Relaxed structures: Li2Te

In Li2Te at 4 GPa, every Te atom was replaced by S or Se. Each began in the structure of Li2Te, and the atoms and the lattice relaxed at 4 GPa within its symmetry.

Li2S (Fm-3m), at 4 GPa, relaxed in PBEsol (ABINIT):
{"group": "Fm-3m", "cell": {"a": 5.51}, "sites": [["Li", "8c", 0.25, 0.25, 0.25], ["S", "4a", 0, 0, 0]]}

Li2Se (Fm-3m), at 4 GPa, relaxed in PBEsol (ABINIT):
{"group": "Fm-3m", "cell": {"a": 5.767}, "sites": [["Li", "8c", 0.25, 0.25, 0.25], ["Se", "4a", 0, 0, 0]]}
